Relaxed structures: PtSn4

Films of PtSn4 with (001) faces were cut to different thicknesses. Each has the bulk's composition, and bare surfaces. The in-plane lattice was held at the bulk's, and all atoms relaxed.

PtSn4 (Ccce), relaxed in PBE (Quantum ESPRESSO):
{"group": "Ccce", "origin": 2, "cell": {"a": 6.541, "b": 11.59, "c": 6.536}, "sites": [["Pt", "4a", 0, 0.25, 0.25], ["Sn", "16i", 0.1658, 0.1249, 0.5836]]}

The (001) surface of PtSn4 (Ccce), 6.5 Å film, relaxed in PBE (Quantum ESPRESSO):
10
Lattice="6.6547 0.0002 0 -3.2149 5.6965 0 0 0 18.4395" pbc="T T F"
Sn 0.509 1.784 6.662
Sn 2.931 3.913 6.662
Pt -1.607 2.848 7.861
Sn 4.821 0.213 8.494
Sn -1.381 5.483 8.494
Sn 0.227 2.635 9.946
Sn 3.213 3.062 9.946
Pt 0 0 10.579
Sn 4.538 1.065 11.777
Sn -1.099 4.632 11.777

The (001) surface of PtSn4 (Ccce), 9.8 Å film, relaxed in PBE (Quantum ESPRESSO):
15
Lattice="6.6547 0.0002 0 -3.2149 5.6965 0 0 0 21.7057" pbc="T T F"
Sn 0.368 1.662 6.448
Sn 3.072 4.034 6.448
Pt -1.607 2.848 7.828
Sn 4.901 0.156 8.536
Sn -1.461 5.541 8.536
Sn 0.251 2.538 9.793
Sn 3.189 3.159 9.793
Pt 0 0 10.853
Sn 4.352 1.097 11.912
Sn -0.912 4.599 11.912
Sn 0.773 1.582 13.17
Sn 2.666 4.115 13.17
Pt -1.607 2.848 13.878
Sn 5.041 0.544 15.258
Sn -1.601 5.152 15.258

The (001) surface of PtSn4 (Ccce), 13.1 Å film, relaxed in PBE (Quantum ESPRESSO):
20
Lattice="6.6547 0.0002 0 -3.2149 5.6965 0 0 0 24.972" pbc="T T F"
Sn 0.462 1.798 6.565
Sn 2.977 3.899 6.565
Pt -1.607 2.848 7.873
Sn 4.905 0.178 8.578
Sn -1.466 5.519 8.578
Sn 0.275 2.543 9.814
Sn 3.164 3.153 9.814
Pt 0 0 10.908
Sn 4.309 1.169 11.907
Sn -0.869 4.528 11.907
Sn 0.739 1.68 13.065
Sn 2.701 4.017 13.065
Pt -1.607 2.848 14.064
Sn 4.772 0.305 15.158
Sn -1.332 5.392 15.158
Sn 0.142 2.671 16.394
Sn 3.298 3.026 16.394
Pt 0 0 17.099
Sn 4.585 1.051 18.407
Sn -1.145 4.646 18.407
